Computed properties of NaLi2Ca6N3Se3 (C2/m)

NaLi2Ca6N3Se3 was built from LiCa2NSe (P4/mmm) by replacing 33.3% of the Li by Na in an ordered pattern.

Method
Structure relaxed by r2SCAN in the program VASP. Also run on that structure: the hybrid HSE06 (VASP). Relaxed separately: PBEsol (VASP).

Computing times, on virtual CPUs of a shared Intel Xeon server
Method | k-points | One run
r2SCAN (VASP) | 5×5×3 | 4.2 min on 4 CPUs
PBEsol (VASP) | 5×5×3 | 3.3 min on 2 CPUs
r2SCAN+D4 (VASP) | 5×5×3 | 6.9 min on 2 CPUs
HSE06 (VASP) | 3×3×2 | 4.3 min on 16 CPUs
DD-RSH-CAM (VASP) | 3×3×2 | 4.3 min on 16 CPUs
One run is the wall time to compute the 15-atom cell from scratch, at fixed geometry with those k-points, plus any analysis of its bands, orbitals and charges, which differs between methods. One run of DD-RSH-CAM (VASP) leaves out the run for its permittivity.

Properties
Band gap (eV): r2SCAN gives 1.13, HSE06 gives 1.80, PBEsol gives 0.68
Formation energy (eV/atom): r2SCAN gives −1.363, PBEsol gives −1.216
Volume per atom (Å³): r2SCAN gives 19.11, PBEsol gives 18.71
Harmonic-mean electron mass (m_e): r2SCAN gives 0.406, PBEsol gives 0.346
Harmonic-mean hole mass (m_e): r2SCAN gives 0.47, PBEsol gives 0.38

In r2SCAN the gap is direct in this ordered cell; the valence edge is mainly N p; the conduction edge is mainly Ca d. AK13 in the program VASP disagrees on the harmonic-mean electron mass, giving 0.612 m_e.

Stability
At 0 K, the machine-learned potential PET-OMAD-S finds no imaginary vibration in a supercell of 60 atoms.

Structure
The crystal is monoclinic, C2/m (No. 12), with a = 10.775 Å, b = 6.771 Å, c = 7.923 Å, β = 97.3°. Its sites are Na 2a (0, 0, 0); Li 4i (0.3515, 0, 0.318); N 4i (0.1844, 0, 0.184), 2d (0, 1/2, 1/2); Ca 4e (1/4, 1/4, 0), 8j (0.0963, 0.249, 0.346); Se 4i (0.1574, 0, 0.678), 2b (0, 1/2, 0).